Relaxed structures: Ti2Pt2GeSn

In Ti2Pt2GeSn, every Ti atom was replaced by Zr or Hf. Each began in the structure of Ti2Pt2GeSn, and the atoms and the lattice relaxed within its symmetry.

Ti2Pt2GeSn (R3m), relaxed in r2SCAN+D3(BJ)-ATM:
{"group": "R3m", "cell": {"a": 4.274, "c": 21.049}, "sites": [["Ge", "3a", 0, 0, 0.75], ["Pt", "3a", 0, 0, 0.1224], ["Pt", "3a", 0, 0, 0.6286], ["Sn", "3a", 0, 0, 0.2493], ["Ti", "3a", 0, 0, 0.0023], ["Ti", "3a", 0, 0, 0.4974]]}

Zr2Pt2GeSn (R3m), relaxed in PBEsol:
{"group": "R3m", "cell": {"a": 4.409, "c": 21.636}, "sites": [["Ge", "3a", 0, 0, 0.7496], ["Pt", "3a", 0, 0, 0.1234], ["Pt", "3a", 0, 0, 0.6273], ["Sn", "3a", 0, 0, 0.2499], ["Zr", "3a", 0, 0, 0.002], ["Zr", "3a", 0, 0, 0.4979]]}

Hf2Pt2GeSn (R3m), relaxed in PBEsol:
{"group": "R3m", "cell": {"a": 4.392, "c": 21.553}, "sites": [["Ge", "3a", 0, 0, 0.2504], ["Hf", "3a", 0, 0, 0.5021], ["Hf", "3a", 0, 0, 0.9981], ["Pt", "3a", 0, 0, 0.3728], ["Pt", "3a", 0, 0, 0.8766], ["Sn", "3a", 0, 0, 0.7501]]}

Hf2Pt2GeSn (R3m), relaxed in r2SCAN+D3(BJ)-ATM:
{"group": "R3m", "cell": {"a": 4.403, "c": 21.604}, "sites": [["Ge", "3a", 0, 0, 0.2505], ["Hf", "3a", 0, 0, 0.5021], ["Hf", "3a", 0, 0, 0.998], ["Pt", "3a", 0, 0, 0.3729], ["Pt", "3a", 0, 0, 0.8765], ["Sn", "3a", 0, 0, 0.75]]}

Zr2Pt2GeSn (R3m), held on the lattice of Ti2Pt2GeSn, relaxed in r2SCAN:
{"group": "R3m", "cell": {"a": 4.286, "c": 21.109}, "sites": [["Ge", "3a", 0, 0, 0.7498], ["Pt", "3a", 0, 0, 0.1233], ["Pt", "3a", 0, 0, 0.6273], ["Sn", "3a", 0, 0, 0.2496], ["Zr", "3a", 0, 0, 0.002], ["Zr", "3a", 0, 0, 0.4981]]}

Zr2Pt2GeSn (R3m), held on the lattice of Ti2Pt2GeSn, relaxed in PBEsol:
{"group": "R3m", "cell": {"a": 4.264, "c": 21.006}, "sites": [["Ge", "3a", 0, 0, 0.2501], ["Pt", "3a", 0, 0, 0.3726], ["Pt", "3a", 0, 0, 0.8769], ["Sn", "3a", 0, 0, 0.7505], ["Zr", "3a", 0, 0, 0.5018], ["Zr", "3a", 0, 0, 0.9981]]}
